Triclinic Rb6FeGe2O8 from first principles

The starting structure is that of Cs6NiSi2O8 (P-1), with Ni replaced by Fe, Si replaced by Ge, and Cs replaced by Rb.

VASP relaxed the atoms and the lattice in PBE+U, with PBE PAW potentials (O, Fe_pv, Ge_d, Rb_sv), a 520 eV cutoff, Gaussian smearing of 0.05 eV, U = 5.3 eV on Fe d and 4×4×3 k-points along the computed cell's own vectors. r2SCAN was run once at that geometry, with no U, from the same starting spins. The spins are collinear and spin–orbit coupling is left out, so no moment has an orbital part. An atom's moment is the part within a sphere round it, so the atoms' moments needn't add up to the cell's. In a test, such moments on V to Ni lay typically 0.2 to 0.4 μB from measured ordered moments.

Computing times, on virtual CPUs of a shared server
Method | k-points | Work | Runs | Total CPU time
PBE+U (VASP) | 4×4×3 | 1 cell of 17 atoms, relaxed | 3 | 2.3 h
r2SCAN (VASP) | 4×4×3 | 1 cell of 17 atoms, fixed geometry | 1 | 86 min
A total includes any relaxation, mostly from another method's geometry, and further runs for band edges, spin states, other properties or references, whose cells and meshes can differ.

The PBE+U formation energy is against the pure elements, each relaxed by the same method but with no U on Fe. It includes the fitted corrections of Wang et al. (2021) that the Materials Project uses: −0.687 eV for each O and −2.256 eV for each Fe. In a test on known compounds, such values lay typically 0.05 eV per atom from measured enthalpies, and over 0.18 in one case of ten. It doesn't show whether the crystal is stable against other compounds.

The crystal is triclinic (P-1). Its 17-atom cell in fractional coordinates:
a, b, c = 6.715, 7.191, 8.088 Å; α, β, γ = 83.3°, 87.26°, 69.34°
O 0.9811 0.4658 0.253
O 0.7485 0.762 0.5084
O 0.0189 0.5342 0.747
O 0.4409 0.2758 0.1551
O 0.8304 0.9687 0.7865
O 0.2515 0.238 0.4916
O 0.5591 0.7242 0.8449
O 0.1696 0.0313 0.2135
Fe 0 0.5 0.5
Ge 0.7792 0.7578 0.7328
Ge 0.2208 0.2422 0.2672
Rb 0.1957 0.6972 0.0235
Rb 0.7225 0.181 0.4412
Rb 0.8043 0.3028 0.9765
Rb 0.6453 0.8241 0.1678
Rb 0.3547 0.1759 0.8322
Rb 0.2775 0.819 0.5588

Spin moments in μB, in the same order of atoms:
PBE+U: 0.04 0.04 0.04 0.00 0.00 0.04 0.00 0.00 3.72 0.00 0.00 0.00 0.00 0.00 0.00 0.00 0.00
r2SCAN: 0.08 0.08 0.08 0.00 0.00 0.08 0.00 0.00 3.63 0.00 0.00 0.00 0.00 0.00 0.00 0.00 0.00

Net spin moment of the 17-atom cell: PBE+U gives 4.00 μB, r2SCAN gives 4.00 μB
Formation energy: PBE+U gives −1.945 eV/atom
Volume: PBE+U gives 21.35 Å³ per atom

In PBE+U the state given has parallel spins, and a gap at the computed k-points. Its spins started with sizes of 5 μB on Fe. The crystal was relaxed from a start with parallel spins. No other order was tried, so the true one is left open. The relaxation kept the symmetry of the atoms and their starting spins. Any distortions of under 0.02 Å were then averaged out.